K2Au2I3F3 (Fmm2)

This crystal was modelled from Cs2Au2I3Cl3 (Fmm2; itself made from CsAuI3 by substitution) by replacing Cs by K, then replacing Cl by F.

Method
We optimised the atoms and lattice with plane-wave PBE in GPAW, keeping the symmetry. We then ran the hybrid HSE06 (VASP) on the result. For comparison we relaxed it with the machine-learned potential SevenNet-0.

Computing times, on virtual CPUs of a shared server
Method | k-points | One run
PBE (GPAW) | 4×4×4 | 4.7 min on 2 CPUs
HSE06 (VASP) | 2×2×2 | not given
SevenNet-0 | n/a | under 1 s on 1 CPU
One run is the wall time to compute the 10-atom cell from scratch, at fixed geometry with those k-points, plus any analysis of its bands, orbitals and charges, which differs between methods.

An atom moved by 1.1 Å as the cell relaxed, so its bonds may not be those that it was built with. The cell's proportions changed by 28% as it relaxed. A machine-learned potential finds that this structure, once disturbed, distorts and gains at least 63 meV per atom. Spin-orbit coupling is left out of the properties listed below, though the crystal holds I. The formation energy's elemental references include the I2 molecule.

Structure
The crystal is orthorhombic (Fmm2). Its primitive cell in extended XYZ format, in Å:
10
Lattice="-6.4578 -5.6571 0 -6.4578 0 -4.9778 0 -5.6571 -4.9778" pbc="T T T"
F -8.013 -7.736 -4.978
F -10.359 -5.657 -4.978
F -8.013 -3.578 -4.978
I -2.187 -5.657 -4.978
I -5.865 -5.657 -2.7
I -5.865 -5.657 -7.256
K -1.961 -2.829 -2.489
K -8.419 -8.486 -7.467
Au -7.92 -5.657 -4.978
Au -12.434 -5.657 -4.978

Stability
At 0 K, SevenNet-0 finds it unstable, with imaginary vibration at the zone centre (down to 35i cm⁻¹).

Properties
Property | Method and value
Band gap (eV) | PBE gives 0.35, HSE06 gives 0.78
Formation energy (eV/atom) | PBE gives −1.201, SevenNet-0 gives −1.228
Volume per atom (Å³) | PBE gives 36.37, SevenNet-0 gives 34.76
Harmonic-mean hole mass (m_e) | PBE gives 1.01

In PBE the gap is indirect; the valence edge is mainly Au d and I p; the conduction edge is mainly Au d and I p.